Relaxed structures: Fe8CuNi3

Hydrostatic pressure was applied to Fe8CuNi3. The atoms and the lattice relaxed at each pressure.

Fe8CuNi3 (P-3m1), at 4 GPa, spin-polarized, relaxed in PBEsol (GPAW):
{"group": "P-3m1", "cell": {"a": 2.47, "c": 24.782}, "sites": [["Cu", "1b", 0, 0, 0.5], ["Fe", "2d", "1/3", "2/3", 0.167], ["Fe", "2d", "1/3", "2/3", 0.4154], ["Fe", "2d", "1/3", "2/3", 0.67], ["Fe", "2d", "1/3", "2/3", 0.9185], ["Ni", "1a", 0, 0, 0], ["Ni", "2c", 0, 0, 0.2486]]}
